Relaxed structures: Al2CO

Biaxial strain was applied to Al2CO in the (10-10) plane. Positive strain is tensile. Indices refer to the conventional cell of the ordered crystal (R-3m). The atoms and the rest of the lattice relaxed, so that the only stress is the imposed one.

Al2CO (R-3m), +0.75% biaxial strain in the (10-10) plane, relaxed in r2SCAN (VASP):
{"group": "C2/m", "cell": {"a": 5.281, "b": 3.083, "c": 9.969, "beta": 100.19}, "sites": [["Al", "2a", 0, 0, 0], ["Al", "2d", 0, 0.5, 0.5], ["Al", "4i", 0.2357, 0, 0.7119], ["C", "4i", 0.1253, 0, 0.3676], ["O", "4i", 0.1992, 0.5, 0.0944]]}

Al2CO (R-3m), +0.75% biaxial strain in the (10-10) plane, relaxed in PBEsol (VASP):
{"group": "C2/m", "cell": {"a": 5.295, "b": 3.092, "c": 9.995, "beta": 100.18}, "sites": [["Al", "2a", 0, 0, 0], ["Al", "2d", 0, 0.5, 0.5], ["Al", "4i", 0.2359, 0, 0.712], ["C", "4i", 0.1254, 0, 0.3685], ["O", "4i", 0.199, 0.5, 0.0942]]}

Al2CO (R-3m), +1.5% biaxial strain in the (10-10) plane, relaxed in r2SCAN (VASP):
{"group": "C2/m", "cell": {"a": 5.263, "b": 3.106, "c": 10.04, "beta": 100.1}, "sites": [["Al", "2a", 0, 0, 0], ["Al", "2d", 0, 0.5, 0.5], ["Al", "4i", 0.234, 0, 0.7118], ["C", "4i", 0.1281, 0, 0.3677], ["O", "4i", 0.2004, 0.5, 0.0945]]}

Al2CO (R-3m), +2.25% biaxial strain in the (10-10) plane, relaxed in r2SCAN (VASP):
{"group": "C2/m", "cell": {"a": 5.245, "b": 3.129, "c": 10.112, "beta": 100.01}, "sites": [["Al", "2a", 0, 0, 0], ["Al", "2d", 0, 0.5, 0.5], ["Al", "4i", 0.2322, 0, 0.7115], ["C", "4i", 0.1309, 0, 0.3677], ["O", "4i", 0.2016, 0.5, 0.0946]]}

Al2CO (R-3m), +2.25% biaxial strain in the (10-10) plane, relaxed in PBEsol (VASP):
{"group": "C2/m", "cell": {"a": 5.258, "b": 3.138, "c": 10.137, "beta": 99.97}, "sites": [["Al", "2a", 0, 0, 0], ["Al", "2d", 0, 0.5, 0.5], ["Al", "4i", 0.2328, 0, 0.7116], ["C", "4i", 0.1306, 0, 0.3686], ["O", "4i", 0.2012, 0.5, 0.0944]]}

Al2CO (R-3m), +2.25% biaxial strain in the (10-10) plane, other dimensions held, relaxed in r2SCAN (VASP):
{"group": "C2/m", "cell": {"a": 5.3, "b": 3.129, "c": 10.113, "beta": 100.06}, "sites": [["Al", "2a", 0, 0, 0], ["Al", "2d", 0, 0.5, 0.5], ["Al", "4i", 0.2332, 0, 0.7116], ["C", "4i", 0.1286, 0, 0.3674], ["O", "4i", 0.2008, 0.5, 0.0944]]}

Al2CO (R-3m), +2.25% biaxial strain in the (10-10) plane, other dimensions held, relaxed in PBEsol (VASP):
{"group": "C2/m", "cell": {"a": 5.315, "b": 3.138, "c": 10.14, "beta": 100.06}, "sites": [["Al", "2a", 0, 0, 0], ["Al", "2d", 0, 0.5, 0.5], ["Al", "4i", 0.2337, 0, 0.7116], ["C", "4i", 0.1285, 0, 0.3683], ["O", "4i", 0.2004, 0.5, 0.0942]]}
